Relaxed structures: Ca2TaPt3Ge4

One point defect at a time was put into Ca2TaPt3Ge4: Pt vacancy (8-fold site); Pt vacancy (5-fold site). The perfect cell has 30 atoms. Its lattice was held, and the atoms relaxed.

Ca2TaPt3Ge4 (P-4m2), relaxed in r2SCAN:
{"group": "P-4m2", "cell": {"a": 4.162, "c": 11.014}, "sites": [["Ca", "2g", 0, 0.5, 0.7447], ["Ge", "1c", 0.5, 0.5, 0.5], ["Ge", "1d", 0, 0, 0.5], ["Ge", "2g", 0, 0.5, 0.1441], ["Pt", "1b", 0.5, 0.5, 0], ["Pt", "2g", 0, 0.5, 0.3724], ["Ta", "1a", 0, 0, 0]]}

Ca2TaPt3Ge4 (P-4m2), relaxed in PBEsol:
{"group": "P-4m2", "cell": {"a": 4.129, "c": 11.017}, "sites": [["Ca", "2g", 0, 0.5, 0.7464], ["Ge", "1c", 0.5, 0.5, 0.5], ["Ge", "1d", 0, 0, 0.5], ["Ge", "2g", 0, 0.5, 0.1445], ["Pt", "1b", 0.5, 0.5, 0], ["Pt", "2g", 0, 0.5, 0.3707], ["Ta", "1a", 0, 0, 0]]}

Ca2TaPt3Ge4 (P-4m2), relaxed in r2SCAN+SOC:
{"group": "P-4m2", "cell": {"a": 4.158, "c": 10.999}, "sites": [["Ca", "2g", 0, 0.5, 0.7444], ["Ge", "1c", 0.5, 0.5, 0.5], ["Ge", "1d", 0, 0, 0.5], ["Ge", "2g", 0, 0.5, 0.1446], ["Pt", "1b", 0.5, 0.5, 0], ["Pt", "2g", 0, 0.5, 0.3728], ["Ta", "1a", 0, 0, 0]]}

A neutral Pt vacancy (8-fold site) in Ca2TaPt3Ge4 (P-4m2), 30-atom cell, relaxed in r2SCAN:
{"group": "C222", "cell": {"a": 5.886, "b": 17.658, "c": 11.014}, "sites": [["Ca", "4k", 0.25, 0.25, 0.7436], ["Ca", "8l", 0.2472, 0.0848, 0.2558], ["Ge", "2c", 0, 0.5, 0.5], ["Ge", "2d", 0, 0, 0.5], ["Ge", "4h", 0, 0.1653, 0.5], ["Ge", "4h", 0, 0.3348, 0.5], ["Ge", "4k", 0.25, 0.25, 0.1446], ["Ge", "8l", 0.244, 0.4179, 0.8593], ["Pt", "4g", 0, 0.1655, 0], ["Pt", "4k", 0.25, 0.25, 0.3754], ["Pt", "8l", 0.25, 0.4177, 0.6298], ["Ta", "2a", 0, 0, 0], ["Ta", "4g", 0, 0.3323, 0]]}

A neutral Pt vacancy (8-fold site) in Ca2TaPt3Ge4 (P-4m2), 30-atom cell, relaxed in PBEsol:
{"group": "C222", "cell": {"a": 5.84, "b": 17.52, "c": 11.017}, "sites": [["Ca", "4k", 0.25, 0.25, 0.7459], ["Ca", "8l", 0.2458, 0.0849, 0.2544], ["Ge", "2c", 0, 0.5, 0.5], ["Ge", "2d", 0, 0, 0.5], ["Ge", "4h", 0, 0.1655, 0.5], ["Ge", "4h", 0, 0.3346, 0.5], ["Ge", "4k", 0.25, 0.25, 0.1449], ["Ge", "8l", 0.2417, 0.4187, 0.859], ["Pt", "4g", 0, 0.1655, 0], ["Pt", "4k", 0.25, 0.25, 0.3732], ["Pt", "8l", 0.2496, 0.4176, 0.6314], ["Ta", "2a", 0, 0, 0], ["Ta", "4g", 0, 0.3325, 0]]}

A neutral Pt vacancy (8-fold site) in Ca2TaPt3Ge4 (P-4m2), 30-atom cell, relaxed in r2SCAN+SOC:
{"group": "C222", "cell": {"a": 5.881, "b": 17.642, "c": 10.999}, "sites": [["Ca", "4k", 0.25, 0.25, 0.7432], ["Ca", "8l", 0.2472, 0.0847, 0.256], ["Ge", "2c", 0, 0.5, 0.5], ["Ge", "2d", 0, 0, 0.5], ["Ge", "4h", 0, 0.1654, 0.5], ["Ge", "4h", 0, 0.3348, 0.5], ["Ge", "4k", 0.25, 0.25, 0.1451], ["Ge", "8l", 0.2442, 0.4178, 0.8588], ["Pt", "4g", 0, 0.1655, 0], ["Pt", "4k", 0.25, 0.25, 0.3755], ["Pt", "8l", 0.25, 0.0824, 0.6295], ["Ta", "2a", 0, 0, 0], ["Ta", "4g", 0, 0.3322, 0]]}

A neutral Pt vacancy (5-fold site) in Ca2TaPt3Ge4 (P-4m2), 30-atom cell, relaxed in r2SCAN:
29
Lattice="4.1621 4.1621 0 -8.3242 4.1621 0 0 0 11.0138" pbc="T T T"
Ge -6.237 4.158 1.596
Ge -2.087 4.166 1.596
Ge 2.081 4.162 1.555
Ca 0 2.081 2.768
Ca -4.158 2.091 2.887
Ca -4.166 6.234 2.887
Pt -2.046 4.141 4.119
Pt -6.279 4.183 4.119
Pt 2.081 4.162 4.057
Ge -4.162 4.162 5.504
Ge -2.081 6.243 5.534
Ge -0.03 0.175 5.581
Ge -1.875 2.059 5.608
Ge 1.875 2.103 5.608
Ge 0.03 3.987 5.581
Pt 0.095 6.175 6.821
Pt -4.257 6.311 6.821
Ca -6.232 4.15 8.137
Ca -2.092 4.174 8.137
Ca 2.081 4.162 8.201
Ge -4.154 2.099 9.376
Ge -4.17 6.225 9.376
Ge 0 2.081 9.463
Pt -2.081 2.091 11.012
Ta -4.162 4.162 10.996
Ta -0.014 4.193 10.984
Pt -6.244 6.233 11.012
Pt -2.081 6.243 10.994
Ta -4.148 8.293 10.984

A neutral Pt vacancy (5-fold site) in Ca2TaPt3Ge4 (P-4m2), 30-atom cell, relaxed in PBEsol:
29
Lattice="4.1294 4.1294 0 -8.2588 4.1294 0 0 0 11.0166" pbc="T T T"
Ge -6.189 4.13 1.602
Ge -2.07 4.129 1.602
Ge 2.065 4.129 1.562
Ca 0 2.065 2.763
Ca -4.127 2.074 2.863
Ca -4.132 6.185 2.863
Pt -6.231 4.15 4.103
Pt -2.028 4.109 4.103
Pt 2.065 4.129 4.052
Ge -4.129 4.129 5.503
Ge -2.065 6.194 5.533
Ge -0.029 0.159 5.589
Ge -1.873 2.045 5.611
Ge 1.873 2.085 5.611
Ge 0.029 3.971 5.589
Pt 0.088 6.135 6.856
Pt -4.217 6.253 6.856
Ca -6.182 4.115 8.161
Ca -2.077 4.143 8.161
Ca 2.065 4.129 8.219
Ge -4.121 2.08 9.383
Ge 0 2.065 9.412
Ge -4.137 6.179 9.383
Pt -2.052 2.072 11.004
Pt 2.052 2.058 11.004
Ta -4.129 4.129 11.002
Ta -0.014 4.145 10.985
Pt -2.065 6.194 11.005
Ta -4.115 8.243 10.985

A neutral Pt vacancy (5-fold site) in Ca2TaPt3Ge4 (P-4m2), 30-atom cell, relaxed in r2SCAN+SOC:
29
Lattice="4.1582 4.1582 0 -8.3164 4.1582 0 0 0 10.9987" pbc="T T T"
Ge -6.231 4.155 1.602
Ge -2.085 4.161 1.602
Ge 2.079 4.158 1.553
Ca 0 2.079 2.761
Ca -4.156 2.089 2.882
Ca -4.161 6.227 2.882
Pt 2.079 4.158 4.048
Pt -2.043 4.138 4.122
Pt -6.273 4.179 4.122
Ge -4.158 4.158 5.499
Ge -2.079 6.237 5.531
Ge -0.034 0.17 5.568
Ge -1.882 2.054 5.592
Ge 1.882 2.104 5.592
Ge 0.034 3.988 5.568
Pt 0.094 6.167 6.812
Pt -4.252 6.307 6.812
Ca -6.226 4.148 8.125
Ca -2.09 4.169 8.125
Ca 2.079 4.158 8.192
Ge -4.153 2.098 9.36
Ge 0 2.079 9.445
Ge -4.163 6.218 9.36
Pt -2.08 2.09 10.995
Ta -4.158 4.158 10.983
Ta -0.017 4.19 10.969
Pt -6.236 6.226 10.995
Pt -2.079 6.237 10.985
Ta -4.141 8.285 10.969
